Pt3Cu3Si2 (Pmmm)

This crystal was derived from Pt3Ni3Si2 (Pmmm; itself made from Ni3Fe by substitution) by replacing Ni by Cu.

Method
VASP relaxed the cell in PBE, with PBE PAW potentials (Si, Cu, Pt), a 500 eV cutoff, Gaussian smearing of 0.1 eV. A copy was also relaxed with the machine-learned potential PET-OMat-S.

Computing times, on virtual CPUs of a shared server
Method | k-points | One run
PBE (VASP) | 10×10×6 | 3 min on 4 CPUs
PET-OMat-S | n/a | under 1 s on 1 CPU
One run is the wall time to compute the 8-atom cell from scratch, at fixed geometry with those k-points, plus any analysis of its bands, orbitals and charges, which differs between methods.

A machine-learned potential finds that this structure, once disturbed, distorts and gains at least 77 meV per atom. The density of states is a broadened average over interpolated bands, and can be 20% or more from the value at the Fermi level itself.

Structure
The crystal is orthorhombic (Pmmm). Its primitive cell in extended XYZ format, in Å:
8
Lattice="3.9806 0 0 0 3.8009 0 0 0 7.1668" pbc="T T T"
Si 0 0 5.362
Si 0 0 1.805
Cu 1.99 1.9 5.447
Cu 1.99 0 0
Cu 1.99 1.9 1.72
Pt 0 1.9 0
Pt 1.99 0 3.583
Pt 0 1.9 3.583

Stability
At 0 K, PET-OMat-S finds it unstable, with imaginary vibration at the zone centre (down to 45i cm⁻¹).

Properties
Method | Formation energy (eV/atom) | Volume per atom (Å³) | Bulk modulus (GPa) | Density of states at E_F (states/eV per atom)
PBE | −0.285 | 13.55 | n/a | 0.48
PET-OMat-S | −0.289 | 13.50 | 185 | n/a

It has no band gap in PBE, and the states at the Fermi level are mainly Pt d and Cu d.